Relaxed structures: LiTlBr2

In LiTlBr2, every Tl atom was replaced by Na, K, In or Cs. Each began in the structure of LiTlBr2, and the atoms and the lattice relaxed within its symmetry.

LiNaBr2 (P4/mmm), unstable to distortion according to a learned potential, relaxed in PBE (VASP):
{"group": "P4/mmm", "cell": {"a": 3.627, "c": 21.823}, "sites": [["Br", "2h", 0.5, 0.5, 0.0857], ["Br", "2h", 0.5, 0.5, 0.2575], ["Br", "2h", 0.5, 0.5, 0.419], ["Li", "1b", 0, 0, 0.5], ["Li", "2g", 0, 0, 0.3378], ["Na", "1a", 0, 0, 0], ["Na", "2g", 0, 0, 0.1713]]}

LiCsBr2 (P4/mmm), unstable to distortion according to a learned potential, relaxed in PBE (VASP):
{"group": "P4/mmm", "cell": {"a": 3.945, "c": 24.737}, "sites": [["Br", "2h", 0.5, 0.5, 0.0941], ["Br", "2h", 0.5, 0.5, 0.2839], ["Br", "2h", 0.5, 0.5, 0.4274], ["Cs", "1a", 0, 0, 0], ["Cs", "2g", 0, 0, 0.1882], ["Li", "1b", 0, 0, 0.5], ["Li", "2g", 0, 0, 0.3538]]}

LiKBr2 (P4/mmm), held on the lattice of LiTlBr2, relaxed in PBE (VASP):
{"group": "P4/mmm", "cell": {"a": 3.761, "c": 23.5}, "sites": [["Br", "2h", 0.5, 0.5, 0.0898], ["Br", "2h", 0.5, 0.5, 0.2708], ["Br", "2h", 0.5, 0.5, 0.4232], ["K", "1a", 0, 0, 0], ["K", "2g", 0, 0, 0.1796], ["Li", "1b", 0, 0, 0.5], ["Li", "2g", 0, 0, 0.3459]]}
